Relaxed structures: Co6Pd

Films of Co6Pd with (100) faces were cut to different thicknesses. Each has the bulk's composition, and bare surfaces. Indices refer to the conventional cell of the ordered crystal (C2/m). On the cubic axes of the simpler crystal in which Co and Pd aren't told apart, (100) is of the type {310}. The in-plane lattice was held at the bulk's, and all atoms relaxed.

The (100) surface of Co6Pd (C2/m), 3.9 Å film, spin-polarized, relaxed in PBEsol (Quantum ESPRESSO):
7
Lattice="3.5393 0 0 0 5.6022 0 0 0 16.3906" pbc="T T F"
Co 1.77 4.121 6.669
Co 0 2.782 7.188
Co 1.77 1.215 7.538
Pd 0 5.052 8.195
Co 1.77 3.286 8.852
Co 0 1.719 9.203
Co 1.77 0.38 9.721

The (100) surface of Co6Pd (C2/m), 7.8 Å film, spin-polarized, relaxed in PBEsol (Quantum ESPRESSO):
14
Lattice="3.5393 0 0 0 5.6022 0 0 0 20.3076" pbc="T T F"
Co 1.77 3.944 6.561
Co 0 2.721 7.256
Co 1.77 1.265 7.693
Pd 0 5.112 8.001
Co 1.77 3.399 8.856
Co 0 1.71 9.358
Co 1.77 0.055 9.851
Co 0 3.896 10.457
Co 1.77 2.24 10.949
Co 0 0.551 11.451
Pd 1.77 4.441 12.306
Co 0 2.686 12.614
Co 1.77 1.23 13.052
Co 0 0.007 13.747

The (100) surface of Co6Pd (C2/m), 11.8 Å film, spin-polarized, relaxed in PBEsol (Quantum ESPRESSO):
21
Lattice="3.5393 0 0 0 5.6022 0 0 0 24.2246" pbc="T T F"
Co 1.77 3.914 6.569
Co 0 2.704 7.278
Co 1.77 1.259 7.672
Pd 0 5.107 7.997
Co 1.77 3.373 8.865
Co 0 1.699 9.392
Co 1.77 0.081 9.837
Co 0 3.914 10.384
Co 1.77 2.205 11.006
Co 0 0.63 11.547
Pd 1.77 4.501 12.112
Co 0 2.77 12.677
Co 1.77 1.195 13.218
Co 0 5.088 13.84
Co 1.77 3.32 14.387
Co 0 1.701 14.833
Co 1.77 0.028 15.36
Pd 0 3.895 16.227
Co 1.77 2.141 16.552
Co 0 0.696 16.947
Co 1.77 5.088 17.656
